Crystal record: YAg2P2 (I4/mmm)

YAg2P2 was derived from YNi2P2 (I4/mmm) by replacing Ni by Ag.

PBE: plane-wave DFT (VASP), gave the structure
SevenNet-l3i5: machine-learned potential, relaxed for itself

Computing times, on virtual CPUs of a shared server
Method | k-points | One run
PBE (VASP) | 11×11×11 | 2.3 min on 1 CPU
LAK (VASP) | 11×11×11 | 6.4 min on 4 CPUs
SevenNet-l3i5 | n/a | under 1 s on 1 CPU
One run is the wall time to compute the 5-atom cell from scratch, at fixed geometry with those k-points, plus any analysis of its bands, orbitals and charges, which differs between methods.

The cell's proportions changed by 26% as it relaxed. A machine-learned potential finds that this structure, once disturbed, distorts and gains at least 37 meV per atom. The formation energy's elemental references include orthorhombic P. The plasma energy is the unscreened one, from the bands' slopes on the Fermi surface, which was sampled on a fine grid of its own, and not on the k-mesh. It is not the plasmon's energy, which is shifted by transitions between bands. Among metals that have been measured, Drude fits to optical data mostly come within 10% of such values for simple and noble metals. They are up to about 40% lower for transition metals and their compounds, and lower still for strongly correlated ones. The mean over directions is a root mean square, and can be far from the value in any one direction: here the values in the basal plane and along c differ by a factor of up to 1.7. The product ρλ of resistivity and mean free path follows from the Fermi surface alone, which was sampled on a fine grid of its own, and not on the k-mesh. It assumes one mean free path λ for all electrons, and gives neither ρ nor λ by itself. The smaller it is, the less resistivity a thin film's or wire's surfaces add. As a guide to real films it is rough: among metals that have been measured, fits to resistivity against thickness match it for some, and are larger for most, at times tenfold. The mean over directions is a harmonic one, and can be far from the value in any one direction: here the values in the basal plane and along c differ by a factor of up to 2.2.

data_YAg2P2
_symmetry_space_group_name_H-M 'I4/mmm'
_symmetry_Int_Tables_number 139
_cell_length_a 3.941
_cell_length_b 3.941
_cell_length_c 12.072
_cell_angle_alpha 90
_cell_angle_beta 90
_cell_angle_gamma 90
loop_
_atom_site_label
_atom_site_fract_x
_atom_site_fract_y
_atom_site_fract_z
P1 0 0 0.4017
Ag1 0 0.5 0.25
Y1 0 0 0

Property | Method and value
Formation energy (eV/atom) | PBE gives −0.447, SevenNet-l3i5 gives −0.452
Volume per atom (Å³) | PBE gives 18.75, SevenNet-l3i5 gives 19.04
Drude plasma energy (mean over directions), in eV | PBE gives 5.38
Resistivity times mean free path, ρλ (mean over directions), in 10⁻¹⁶ Ω m² | PBE gives 12.8

It has no band gap in PBE.

At 0 K, PBE finds no imaginary vibration at the zone centre, though SevenNet-l3i5 finds it unstable, with imaginary vibration at the zone centre (down to 44i cm⁻¹).